Relaxed structures: TiNbCo6

One point defect at a time was put into TiNbCo6: Co vacancy (site 1 of 2); Ti-on-Co antisite (site 1 of 2); Nb-on-Co antisite (site 1 of 2). The perfect cell has 24 atoms. Its lattice was held, and the atoms relaxed.

A neutral Co vacancy (site 1 of 2) in TiNbCo6 (P-6m2), 24-atom cell, spin-polarized, relaxed in PBEsol:
23
Lattice="2.5315 -4.3847 4.0706 2.5315 4.3847 4.0706 -5.063 0 4.0706" pbc="T T T"
Co 1.127 -2.239 4.053
Ti 0.003 -0.002 4.071
Co -2.535 0.09 4.089
Co 2.502 0.143 4.089
Co 1.315 2.202 4.072
Nb 2.572 -1.486 6.022
Co -1.201 -3.627 6.084
Co 1.222 -3.619 6.092
Co 0.019 -1.533 6.087
Co -3.726 0.75 6.125
Co -1.318 0.752 6.12
Co 1.304 0.754 6.108
Co 3.757 0.754 6.106
Co -2.523 2.854 6.128
Nb -0.009 2.928 6.106
Co 2.531 2.878 6.104
Nb -2.491 -1.484 6.19
Ti -2.481 -4.339 8.133
Co 1.186 -2.234 8.122
Ti -0.014 -0.066 8.15
Co 2.527 0.057 8.102
Co 1.282 2.145 8.14
Co -1.317 2.167 8.181

A neutral Ti-on-Co antisite (site 1 of 2) in TiNbCo6 (P-6m2), 24-atom cell, relaxed in PBEsol:
24
Lattice="2.5315 -4.3847 4.0706 2.5315 4.3847 4.0706 -5.063 0 4.0706" pbc="T T T"
Co 1.265 0.764 2.057
Co -1.182 -2.235 4.08
Co 1.237 -2.246 4.068
Co -2.522 0.002 4.055
Ti 0.023 -0.013 4.071
Co 1.345 2.141 4.061
Co -1.263 2.183 4.086
Ti 2.442 4.271 4.113
Nb -2.597 -1.433 6.03
Co -1.276 -3.638 6.093
Co 1.193 -3.599 6.127
Co -0.029 -1.478 6.085
Co -1.349 0.767 6.084
Co 1.317 0.772 6.089
Co 3.753 0.756 6.106
Nb 0.005 2.92 6.106
Co 2.521 2.859 6.123
Nb 2.474 -1.419 6.182
Ti -1.034 -2.326 8.141
Co -2.5 0.052 8.144
Ti 0.054 0.135 8.099
Co -1.338 2.136 8.13
Co 2.544 0.09 8.152
Co -0.019 -1.461 10.19

A neutral Nb-on-Co antisite (site 1 of 2) in TiNbCo6 (P-6m2), 24-atom cell, relaxed in PBEsol:
24
Lattice="2.5315 -4.3847 4.0706 2.5315 4.3847 4.0706 -5.063 0 4.0706" pbc="T T T"
Co 1.259 0.758 2.058
Co -2.511 -0.01 4.042
Co -1.173 -2.229 4.086
Co 1.251 -2.248 4.071
Ti 0.033 -0.019 4.071
Co 1.344 2.131 4.055
Co -1.247 2.179 4.099
Ti 2.418 4.242 4.122
Nb -2.622 -1.428 5.986
Co 1.208 -3.599 6.124
Co -0.027 -1.469 6.083
Co -1.342 0.753 6.088
Co 1.324 0.776 6.086
Co 3.763 0.75 6.106
Co 2.522 2.85 6.126
Nb 0.015 2.914 6.106
Nb 2.457 -1.399 6.226
Nb -1.088 -2.295 8.141
Co -2.491 0.041 8.14
Ti 0.067 0.169 8.089
Co -1.348 2.128 8.115
Co 2.546 0.103 8.167
Co -0.013 -1.45 10.191
Co 1.249 0.736 10.162
